Crystal record: La3As2S (Immm)

The starting structure is a calculated one from the Alexandria database (agm003429514).

r2SCAN: meta-GGA DFT (our DFT code), gave the structure
PBEsol: plane-wave DFT (VASP), relaxed for itself
PET-OMat-S: machine-learned potential, relaxed for itself
GAM: plane-wave DFT (VASP), relaxed for itself

Computing times, on virtual CPUs of a shared AMD EPYC server
Method | k-points | One run
r2SCAN (our DFT code) | 9×9×9 | 2 min on 1 CPU
PBEsol (VASP) | 9×9×9 | not given
GAM (VASP) | 9×9×9 | not given
r2SCAN+SOC (our DFT code) | 9×9×9 | 2.4 min on 2 CPUs
HSE06 (our DFT code) | 9×9×9 | 72 s on 16 CPUs
PET-OMat-S | n/a | under 1 s on 1 CPU
One run is the wall time to compute the 6-atom cell from scratch, at fixed geometry with those k-points, plus any analysis of its bands, orbitals and charges, which differs between methods.

The formation energy's elemental references include the S8 molecule. GAM is a nonseparable gradient functional of the Minnesota family, made for molecules, including those with transition metals. The density of states is a broadened average over interpolated bands, and can be 20% or more from the value at the Fermi level itself.

The crystal is orthorhombic (Immm). Its primitive cell in POSCAR format:
La3As2S
1.0
-4.3179 0 0
0 6.1014 0
2.159 -3.0507 -6.4622
S As La
1 2 3
Direct
0 0.5 0
0.333 0.833 0.666
0.667 0.167 0.334
0 0 0
0.6663 0.6663 0.3325
0.3337 0.3337 0.6675

At 0 K, PBEsol in our DFT code finds no imaginary vibration at the zone centre.

Property | Method and value
Formation energy (eV/atom) | r2SCAN gives −2.084, PBEsol gives −1.802, PET-OMat-S gives −1.800, GAM gives −1.338
Volume per atom (Å³) | r2SCAN gives 28.38, PBEsol gives 27.19, PET-OMat-S gives 28.29, GAM gives 29.45
Bulk modulus (GPa) | PET-OMat-S gives 69
Density of states at E_F (states/eV per atom) | r2SCAN gives 0.30, PBEsol gives 0.31, GAM gives 0.70
Shear modulus (GPa) | PET-OMat-S gives 38
Debye temperature from elasticity (K) | PET-OMat-S gives 276
Highest phonon at Γ (cm⁻¹) | PET-OMat-S gives 209

It has no band gap in r2SCAN, and the states at the Fermi level are mainly La d. It has none in HSE06 either.